Relaxed structures: ErNi4Ag

Biaxial strain was applied to ErNi4Ag in the (001) plane. Positive strain is tensile. The atoms and the rest of the lattice relaxed, so that the only stress is the imposed one.

ErNi4Ag (F-43m), spin-polarized, relaxed in r2SCAN (VASP):
{"group": "F-43m", "cell": {"a": 6.898}, "sites": [["Ag", "4b", 0, 0, 0.5], ["Er", "4c", 0.25, 0.25, 0.25], ["Ni", "16e", 0.1257, 0.1257, 0.8743]]}

ErNi4Ag (F-43m), -0.5% biaxial strain in the (001) plane, spin-polarized, relaxed in PBEsol (VASP):
{"group": "I-4m2", "cell": {"a": 4.822, "c": 6.896}, "sites": [["Ag", "2b", 0, 0, 0.5], ["Er", "2c", 0, 0.5, 0.25], ["Ni", "8i", 0, 0.251, 0.8744]]}

ErNi4Ag (F-43m), -0.5% biaxial strain in the (001) plane, spin-polarized, relaxed in r2SCAN (VASP):
{"group": "I-4m2", "cell": {"a": 4.854, "c": 6.931}, "sites": [["Ag", "2b", 0, 0, 0.5], ["Er", "2c", 0, 0.5, 0.25], ["Ni", "8i", 0, 0.2516, 0.8746]]}

ErNi4Ag (F-43m), -1% biaxial strain in the (001) plane, spin-polarized, relaxed in PBEsol (VASP):
{"group": "I-4m2", "cell": {"a": 4.797, "c": 6.931}, "sites": [["Ag", "2b", 0, 0, 0.5], ["Er", "2c", 0, 0.5, 0.25], ["Ni", "8i", 0, 0.2512, 0.8747]]}

ErNi4Ag (F-43m), -1% biaxial strain in the (001) plane, spin-polarized, relaxed in r2SCAN (VASP):
{"group": "I-4m2", "cell": {"a": 4.829, "c": 6.985}, "sites": [["Ag", "2b", 0, 0, 0.5], ["Er", "2c", 0, 0.5, 0.25], ["Ni", "8i", 0, 0.2514, 0.8744]]}

ErNi4Ag (F-43m), -1.5% biaxial strain in the (001) plane, spin-polarized, relaxed in PBEsol (VASP):
{"group": "I-4m2", "cell": {"a": 4.773, "c": 6.964}, "sites": [["Ag", "2b", 0, 0, 0.5], ["Er", "2c", 0, 0.5, 0.25], ["Ni", "8i", 0, 0.2515, 0.875]]}

ErNi4Ag (F-43m), -1.5% biaxial strain in the (001) plane, spin-polarized, relaxed in r2SCAN (VASP) (doubtful: the run may have ended in a false, metastable or unconverged electronic or spin state):
{"group": "I-4m2", "cell": {"a": 4.805, "c": 6.999}, "sites": [["Ag", "2b", 0, 0, 0.5], ["Er", "2c", 0, 0.5, 0.25], ["Ni", "8i", 0, 0.2521, 0.8752]]}

ErNi4Ag (F-43m), -1.5% biaxial strain in the (001) plane, other dimensions held, spin-polarized, relaxed in PBEsol (VASP):
{"group": "I-4m2", "cell": {"a": 4.773, "c": 6.853}, "sites": [["Ag", "2b", 0, 0, 0.5], ["Er", "2c", 0, 0.5, 0.25], ["Ni", "8i", 0, 0.2511, 0.8745]]}
